Relaxed structures: Fe2ZnAl

In Fe2ZnAl, one Zn atom in 9 was replaced by Sn or Hg. All runs used one cell of 36 atoms, in which the atoms and the lattice relaxed.

Fe2ZnAl (I4/mmm), spin-polarized, relaxed in PBEsol:
{"group": "I4/mmm", "cell": {"a": 3.618, "c": 7.403}, "sites": [["Al", "2b", 0, 0, 0.5], ["Fe", "4d", 0, 0.5, 0.25], ["Zn", "2a", 0, 0, 0]]}

Sn substituting for Zn in Fe2ZnAl (I4/mmm), 1 in 9, spin-polarized, relaxed in PBEsol:
{"group": "I4/mmm", "cell": {"a": 10.951, "c": 7.397}, "sites": [["Al", "2b", 0, 0, 0.5], ["Al", "8h", 0.1738, 0.1738, 0], ["Al", "8j", 0, 0.3338, 0.5], ["Fe", "4d", 0, 0.5, 0.25], ["Fe", "16k", 0.1661, 0.3339, 0.25], ["Fe", "16n", 0, 0.1707, 0.2516], ["Sn", "2a", 0, 0, 0], ["Zn", "8h", 0.1645, 0.1645, 0.5], ["Zn", "8i", 0, 0.3336, 0]]}

Hg substituting for Zn in Fe2ZnAl (I4/mmm), 1 in 9, spin-polarized, relaxed in PBEsol:
{"group": "I4/mmm", "cell": {"a": 10.913, "c": 7.451}, "sites": [["Al", "2b", 0, 0, 0.5], ["Al", "8h", 0.1705, 0.1705, 0], ["Al", "8j", 0, 0.3353, 0.5], ["Fe", "4d", 0, 0.5, 0.25], ["Fe", "16k", 0.1667, 0.3333, 0.25], ["Fe", "16n", 0, 0.1716, 0.2554], ["Hg", "2a", 0, 0, 0], ["Zn", "8h", 0.166, 0.166, 0.5], ["Zn", "8i", 0, 0.333, 0]]}
